Crystal record: BaMn3Ni6P5 (P63/mmc)

The starting structure is that of BaNi9P5 (P63/mmc), with the Ni on one of its sites replaced by Mn.

VASP relaxed the atoms and the lattice in PBE, with PBE PAW potentials (P, Mn_pv, Ni_pv, Ba_sv_GW), a 520 eV cutoff, Gaussian smearing of 0.1 eV and 5×5×3 k-points along the computed cell's own vectors. The spins are collinear and spin–orbit coupling is left out, so no moment has an orbital part. An atom's moment is the part within a sphere round it, so the atoms' moments needn't add up to the cell's.

Computing times, on virtual CPUs of a shared server
Method | k-points | Work | Runs | Total CPU time
PBE (VASP) | 5×5×3 | 1 cell of 30 atoms, relaxed | 4 | 7.2 h
A total includes any relaxation, mostly from another method's geometry, and further runs for band edges, spin states, other properties or references, whose cells and meshes can differ.

The PBE formation energy is against the pure elements, each relaxed by the same method, and has no fitted corrections. In a test on known compounds, such values lay typically 0.05 eV per atom from measured enthalpies, and over 0.18 in one case of ten. It doesn't show whether the crystal is stable against other compounds.

The crystal is hexagonal, P63/mmc (No. 194), with a = 6.820 Å, c = 9.948 Å. These and the sites are of the conventional cell, and the computed one has 30 atoms.

Element | Site | Position | Spin moment in PBE (μB)
P | 6h | 0.3157, 0.1578, 1/4 | 0.00
P | 4f | 1/3, 2/3, 0.0720 | 0.00
Mn | 6h | 0.2060, 0.4121, 1/4 | 0.00
Ni | 12k | 0.5434, 0.0868, 0.1153 | 0.00
Ba | 2a | 0, 0, 0 | 0.00

Net spin moment of the 30-atom cell: PBE gives 0.00 μB
Formation energy: PBE gives −0.593 eV/atom
Volume: PBE gives 13.36 Å³ per atom

In PBE the state given has no atom with a moment of 0.1 μB or more, and no gap or one of under 0.1 eV. Its spins started with sizes of 4 μB on Mn and 1.5 μB on Ni. The crystal was relaxed from a start with parallel spins. No antiparallel start was tried, and one might keep its moments. The relaxation kept the symmetry of the atoms and their starting spins. Any distortions of under 0.02 Å were then averaged out.